KLi2AuO2 (I4mm)

The starting structure is that of KNa2CuO2 (I4mm), with Cu replaced by Au and Na replaced by Li.

The geometry is from PBE (ABINIT, 42 Ha cutoff) under symmetry constraints. Single-point runs followed with G0W0@PBEsol (VASP) and mBJ (VASP). Values from the machine-learned potential SevenNet-0 follow a separate relaxation.

A machine-learned potential finds that this structure, once disturbed, distorts and gains at least 16 meV per atom. The G0W0@PBEsol k-mesh misses a band edge, which was reached by a step of 0.65 eV along the PBE bands.

Tetragonal, I4mm (No. 107), with a = 3.926 Å, c = 11.614 Å
Li 4b (0, 1/2, 0.2287)
O 2a (0, 0, 0.8325), 2a (0, 0, 0.1860)
K 2a (0, 0, 0.4069)
Au 2a (0, 0, 0.0123)

Property | Method and value
Band gap (eV) | PBE gives 2.68, G0W0@PBEsol gives 4.60, mBJ gives 4.00
Formation energy (eV/atom) | PBE gives −1.233, SevenNet-0 gives −1.269
Volume per atom (Å³) | PBE gives 14.92, SevenNet-0 gives 15.19
Harmonic-mean electron mass (m_e) | mBJ gives 1.201
Highest TO phonon at Γ (cm⁻¹) | SevenNet-0 gives 617

In PBE the gap is indirect; the valence edge is mainly O p and Au d; the conduction edge is mainly Au d and O p.

At 0 K, PBE in the program VASP finds it unstable, with imaginary vibration at the zone centre (down to 43i cm⁻¹), though local-orbital PBE in the program SIESTA finds no imaginary vibration at the zone centre.

Computing times, on virtual CPUs of a shared server
Method | k-points | One run
PBE (ABINIT) | 7×7×7 | 2.1 min on 12 CPUs
mBJ (VASP) | 7×7×7 | not given
HSE06@PBE (GPAW) | 4×4×4 | not given
G0W0@PBEsol (VASP) | 3×3×3 | not given
SevenNet-0 | n/a | under 1 s on 1 CPU
One run is the wall time to compute the 6-atom cell from scratch, at fixed geometry with those k-points, plus any analysis of its bands, orbitals and charges, which differs between methods.